TiFeI6 (R3)

TiFeI6 was modelled from TiCrI6 (R3; itself made from CrBr3 by substitution) by replacing Cr by Fe.

Method
rVV10: plane-wave DFT (our DFT code), gave the structure
B3LYP: hybrid DFT (VASP), at the rVV10 geometry
LDA+U: plane-wave DFT (VASP; U = 3.7 eV on Cr d, U = 5.3 eV on Fe d), at the rVV10 geometry

Computing times, on virtual CPUs of a shared Intel Xeon (Granite Rapids) server
Method | k-points | One run
rVV10 (our DFT code) | 4×4×4 | 74 s on 4 CPUs
LDA+U (VASP) | 4×4×4 | not given
B3LYP (VASP) | 2×2×2 | not given
One run is the wall time to compute the 8-atom cell from scratch, at fixed geometry with those k-points, plus any analysis of its bands, orbitals and charges, which differs between methods.

Spin-orbit coupling is left out of the properties listed below, though the crystal holds I. The formation energy's elemental references include the I2 molecule. The spins were started parallel, and another order may lie lower. The geometry comes from the rVV10 functional, which tends to make lattice constants too large, by up to about 3%.

Structure
The crystal is trigonal (R3). Its primitive cell in fractional coordinates:
a, b, c = 7.701, 7.701, 7.701 Å; α, β, γ = 54.03°, 54.03°, 54.03°
Ti 0.8335 0.8335 0.8335
Fe 0.1663 0.1663 0.1663
I 0.5854 0.9256 0.2352
I 0.9256 0.2352 0.5854
I 0.2352 0.5854 0.9256
I 0.0714 0.7596 0.4229
I 0.7596 0.4229 0.0714
I 0.4229 0.0714 0.7596

Stability
At 0 K, rVV10 finds it unstable, with imaginary vibration at the zone centre (down to 135i cm⁻¹).

Properties
Property | Method and value
Band gap (eV) | rVV10 gives 0.18, B3LYP gives 0.00, LDA+U gives 0.57
Formation energy (eV/atom) | rVV10 gives −0.854
Spin moment per atom (μB) | rVV10 gives 0.50, B3LYP gives 0.50, LDA+U gives 0.50
Volume per atom (Å³) | rVV10 gives 34.74

The rVV10 gap is so narrow that the bands may be crossed or inverted. In VASP, rVV10 gives a band gap of 0.00 eV. Local-orbital LDA in the program SIESTA disagrees on the volume per atom, giving 31.07 Å³.